Relaxed structures: WMoAl2

Films of WMoAl2 with (110) faces were cut to different thicknesses. Each has the bulk's composition, and bare surfaces. The in-plane lattice was held at the bulk's, and all atoms relaxed.

The (110) surface of WMoAl2 (P4mm), 4.6 Å film, relaxed in r2SCAN:
8
Lattice="5.8578 0 0 0 4.5686 0 0 0 15.2766" pbc="T T F"
Al 4.332 0 6.358
Al 2.905 2.284 6.446
Mo 1.308 0 6.557
W 0.041 2.284 6.632
W 0.041 0 8.645
Mo 1.308 2.284 8.719
Al 2.905 0 8.831
Al 4.332 2.284 8.919

The (110) surface of WMoAl2 (P4mm), 4.6 Å film, relaxed in PBEsol:
8
Lattice="5.8375 0 0 0 4.5531 0 0 0 15.2766" pbc="T T F"
Al 4.321 0 6.351
Al 2.89 2.277 6.436
Mo 1.305 0 6.566
W 0.041 2.277 6.637
W 0.041 0 8.64
Mo 1.305 2.277 8.71
Al 2.89 0 8.841
Al 4.321 2.277 8.925

The (110) surface of WMoAl2 (P4mm), 6.8 Å film, relaxed in r2SCAN:
12
Lattice="5.8578 0 0 0 4.5686 0 0 0 17.5533" pbc="T T F"
Al 4.337 0 6.388
Al 2.903 2.284 6.401
Mo 1.341 0 6.556
W 0.019 2.284 6.614
W 0.001 0 8.777
Al 2.877 0 8.777
Mo 1.367 2.284 8.777
Al 4.317 2.284 8.777
W 0.019 2.284 10.94
Mo 1.341 0 10.997
Al 4.337 0 11.165
Al 2.903 2.284 11.153

The (110) surface of WMoAl2 (P4mm), 6.8 Å film, relaxed in PBEsol:
12
Lattice="5.8375 0 0 0 4.5531 0 0 0 17.5533" pbc="T T F"
Al 4.329 0 6.369
Al 2.882 2.277 6.383
Mo 1.334 0 6.575
W 0.025 2.277 6.623
Al 2.876 0 8.777
W 5.832 0 8.777
Mo 1.366 2.277 8.777
Al 4.292 2.277 8.777
W 0.025 2.277 10.931
Mo 1.334 0 10.978
Al 4.329 0 11.184
Al 2.882 2.277 11.17

The (110) surface of WMoAl2 (P4mm), 9.1 Å film, relaxed in r2SCAN:
16
Lattice="5.8578 0 0 0 4.5686 0 0 0 19.8299" pbc="T T F"
Al 4.337 0 6.405
Al 2.9 2.284 6.454
Mo 1.328 0 6.55
W 0.02 2.284 6.615
W 0 0 8.745
Al 2.87 0 8.765
Mo 1.378 2.284 8.764
Al 4.341 2.284 8.813
Al 4.341 0 11.017
Mo 1.378 0 11.066
W 0 2.284 11.085
Al 2.87 2.284 11.064
W 0.02 0 13.215
Mo 1.328 2.284 13.28
Al 2.9 0 13.376
Al 4.337 2.284 13.425

The (110) surface of WMoAl2 (P4mm), 9.1 Å film, relaxed in PBEsol:
16
Lattice="5.8375 0 0 0 4.5531 0 0 0 19.8299" pbc="T T F"
Al 4.329 0 6.392
Al 2.881 2.277 6.44
Mo 1.325 0 6.572
W 0.024 2.277 6.631
Al 2.862 0 8.766
W 5.835 0 8.75
Mo 1.375 2.277 8.769
Al 4.322 2.277 8.81
Al 4.322 0 11.02
Mo 1.375 0 11.061
Al 2.862 2.277 11.064
W 5.835 2.277 11.08
W 0.024 0 13.199
Mo 1.325 2.277 13.258
Al 2.881 0 13.39
Al 4.329 2.277 13.438

The (110) surface of WMoAl2 (P4mm), 11.4 Å film, relaxed in r2SCAN:
20
Lattice="5.8578 0 0 0 4.5686 0 0 0 22.1065" pbc="T T F"
Al 4.338 0 6.387
Al 2.897 2.284 6.425
Mo 1.332 0 6.553
W 0.025 2.284 6.608
W 0.002 0 8.737
Mo 1.369 2.284 8.75
Al 2.877 0 8.78
Al 4.333 2.284 8.802
Mo 1.378 0 11.053
Al 4.346 0 11.053
Al 2.869 2.284 11.053
W 5.854 2.284 11.053
Al 2.877 0 13.326
Al 4.333 2.284 13.304
W 0.002 0 13.369
Mo 1.369 2.284 13.357
W 0.025 2.284 15.498
Mo 1.332 0 15.553
Al 4.338 0 15.72
Al 2.897 2.284 15.682

The (110) surface of WMoAl2 (P4mm), 11.4 Å film, relaxed in PBEsol:
20
Lattice="5.8375 0 0 0 4.5531 0 0 0 22.1065" pbc="T T F"
Al 4.33 0 6.38
Al 2.878 2.277 6.418
Mo 1.327 0 6.575
W 0.03 2.277 6.626
W 0 0 8.747
Al 2.867 0 8.784
Mo 1.366 2.277 8.759
Al 4.316 2.277 8.805
Mo 1.371 0 11.053
Al 4.333 0 11.053
Al 2.855 2.277 11.053
W 5.835 2.277 11.053
Al 2.867 0 13.322
Mo 1.366 2.277 13.348
Al 4.316 2.277 13.302
W 0 0 13.36
Mo 1.327 0 15.531
W 0.03 2.277 15.48
Al 4.33 0 15.727
Al 2.878 2.277 15.689
